In2Bi2S2SeTe3 (Imm2)

This crystal was derived from Sb4S2SeTe3 (Imm2; itself made from Sb2Te3 by substitution) by replacing Sb by In, then replacing 50% of the In by Bi in an ordered pattern.

Structure relaxed by r2SCAN in the program VASP. Also run on that structure: the hybrid HSE06 (VASP). Relaxed separately: PBEsol (VASP) and the machine-learned potential MACE-MPA-0.

Computing times, on virtual CPUs of a shared Intel Xeon server
Method | k-points | One run
r2SCAN (VASP) | 8×8×8 | not given
r2SCAN (GPAW) | 8×8×8 | 56 min on 8 CPUs
PBEsol (VASP) | 8×8×8 | not given
HSE06 (VASP) | 8×8×8 | not given
MACE-MPA-0 | n/a | under 1 s on 1 CPU
One run is the wall time to compute the 10-atom cell from scratch, at fixed geometry with those k-points, plus any analysis of its bands, orbitals and charges, which differs between methods. HSE06 (VASP) takes its exact exchange from every second k-point along each axis.

A machine-learned potential finds that this structure, once disturbed, distorts and gains at least 97 meV per atom. The formation energy's elemental references include the S8 molecule. HSE06 tends to make a metal's bands too wide and its moments too large, so a GGA is often nearer to measurement. The density of states is a broadened average over interpolated bands, and can be 20% or more from the value at the Fermi level itself.

Property | r2SCAN | HSE06 | PBEsol | MACE-MPA-0
Formation energy (eV/atom) | −0.169 | n/a | −0.140 | −0.158
Volume per atom (Å³) | 29.21 | n/a | 27.56 | 29.46
Density of states within 0.4 eV of E_F (states/eV per atom) | 0.42 | 0.31 | 0.47 | n/a

It has no band gap in r2SCAN. It has none in HSE06 either.

At 0 K, MACE-MPA-0 finds it unstable, with imaginary vibration at the zone centre (down to 84i cm⁻¹).

The crystal is orthorhombic (Imm2). Its primitive cell in POSCAR format:
In2Bi2S2SeTe3
1.0
-4.3077 0 0
0 5.8759 0
2.1538 -2.938 -11.5397
S Se In Bi Te
2 1 2 2 3
Direct
0.1217 0.1217 0.2434
0.7011 0.7011 0.4022
0.4992 0.9992 0.9983
0.1101 0.6101 0.2202
0.2859 0.7859 0.5719
0.9101 0.4101 0.8201
0.6924 0.1924 0.3848
0.8753 0.8753 0.7505
0.2995 0.2995 0.599
0.5048 0.5048 0.0095